Relaxed structures: WNbS2Se2

Biaxial strain was applied to WNbS2Se2 in the (0001) plane. Positive strain is tensile. The atoms and the rest of the lattice relaxed, so that the only stress is the imposed one.

WNbS2Se2 (P3m1), +0.8% biaxial strain in the (0001) plane, relaxed in PBE+D3(BJ) (VASP):
{"group": "P3m1", "cell": {"a": 3.314, "c": 12.312}, "sites": [["Nb", "1a", 0, 0, 0.2608], ["S", "1a", 0, 0, 0.618], ["S", "1b", "1/3", "2/3", 0.3852], ["Se", "1a", 0, 0, 0.8769], ["Se", "1b", "1/3", "2/3", 0.1192], ["W", "1b", "1/3", "2/3", 0.7399]]}

WNbS2Se2 (P3m1), +1.6% biaxial strain in the (0001) plane, relaxed in PBE+D3(BJ) (VASP):
{"group": "P3m1", "cell": {"a": 3.34, "c": 12.285}, "sites": [["Nb", "1a", 0, 0, 0.2609], ["S", "1a", 0, 0, 0.6186], ["S", "1b", "1/3", "2/3", 0.3846], ["Se", "1a", 0, 0, 0.8765], ["Se", "1b", "1/3", "2/3", 0.1195], ["W", "1b", "1/3", "2/3", 0.7399]]}

WNbS2Se2 (P3m1), +2.4% biaxial strain in the (0001) plane, relaxed in PBE+D3(BJ) (VASP):
{"group": "P3m1", "cell": {"a": 3.367, "c": 12.256}, "sites": [["Nb", "1a", 0, 0, 0.2609], ["S", "1a", 0, 0, 0.619], ["S", "1b", "1/3", "2/3", 0.3841], ["Se", "1a", 0, 0, 0.8762], ["Se", "1b", "1/3", "2/3", 0.1199], ["W", "1b", "1/3", "2/3", 0.7399]]}

WNbS2Se2 (P3m1), +2.4% biaxial strain in the (0001) plane, other dimensions held, relaxed in PBE+D3(BJ) (VASP):
{"group": "P3m1", "cell": {"a": 3.367, "c": 12.342}, "sites": [["Nb", "1a", 0, 0, 0.2608], ["S", "1a", 0, 0, 0.6198], ["S", "1b", "1/3", "2/3", 0.3833], ["Se", "1a", 0, 0, 0.8754], ["Se", "1b", "1/3", "2/3", 0.1207], ["W", "1b", "1/3", "2/3", 0.74]]}
